Crystal record: GaAl3B2AsP5 (Cm)

GaAl3B2AsP5 was derived from GaAl3B2P6 (Cm; itself made from AlP by substitution) by replacing 16.7% of the P by As in an ordered pattern.

Structure relaxed by PBE in the program VASP. Also run on that structure: the hybrid HSE03 (VASP). Relaxed separately: the machine-learned potential PET-OMat-S.

Computing times, on virtual CPUs of a shared server
Method | k-points | One run
PBE (VASP) | 8×8×3 | 2.3 min on 2 CPUs
r2SCAN+rVV10 (VASP) | 8×8×3 | 8.1 min on 2 CPUs
HSE03 (VASP) | 4×4×2 | 7.5 min on 6 CPUs
PET-OMat-S | n/a | under 1 s on 1 CPU
One run is the wall time to compute the 12-atom cell from scratch, at fixed geometry with those k-points, plus any analysis of its bands, orbitals and charges, which differs between methods.

The formation energy's elemental references include orthorhombic P.

{"space_group": "Cm (No. 8)", "abc_angstrom": [13.814, 3.652, 8.806], "angles": [90, 104.96, 90], "sites": [["B", "2a", 0.6216, 0, 0.7111], ["B", "2a", 0.2154, 0, 0.4516], ["Al", "2a", 0.8872, 0, 0.7768], ["Al", "2a", 0.5659, 0, 0.1109], ["Al", "2a", 0.2702, 0, 0.0556], ["As", "2a", 0.0334, 0, 0.6636], ["P", "2a", 0.7259, 0, 0.5843], ["P", "2a", 0.3259, 0, 0.3345], ["P", "2a", 0.0851, 0, 0.2835], ["P", "2a", 0.6741, 0, 0.9447], ["P", "2a", 0.4053, 0, 0.9442], ["Ga", "2a", 0.9401, 0, 0.3891]]}

At 0 K, PET-OMat-S finds no imaginary vibration in a supercell of 24 atoms. Its PBE energy of mixing from GaAl3B2P6 and GaAl3B2As6 in the Cm structure is −6 meV/atom.

Property | PBE | HSE03 | PET-OMat-S
Band gap (eV) | 0.76 | 1.29 | n/a
Formation energy (eV/atom) | −0.311 | n/a | −0.313
Volume per atom (Å³) | 17.88 | n/a | 17.90
Bulk modulus (GPa) | n/a | n/a | 94

In PBE the gap is direct; the valence edge is mainly P p.